Relaxed structures: MoPN3

In MoPN3, every Mo atom was replaced by Ge, Sn, W or Pb. Each began in the structure of MoPN3, and the atoms and the lattice relaxed within its symmetry.

PbPN3 (Amm2), held on the lattice of MoPN3, relaxed in PBEsol (VASP):
{"group": "Amm2", "cell": {"a": 2.746, "b": 5.319, "c": 9.049}, "sites": [["N", "2a", 0, 0, 0.1828], ["N", "4e", 0.5, 0.2298, 0.9716], ["P", "2b", 0.5, 0, 0.0792], ["Pb", "2a", 0, 0, 0.4229]]}
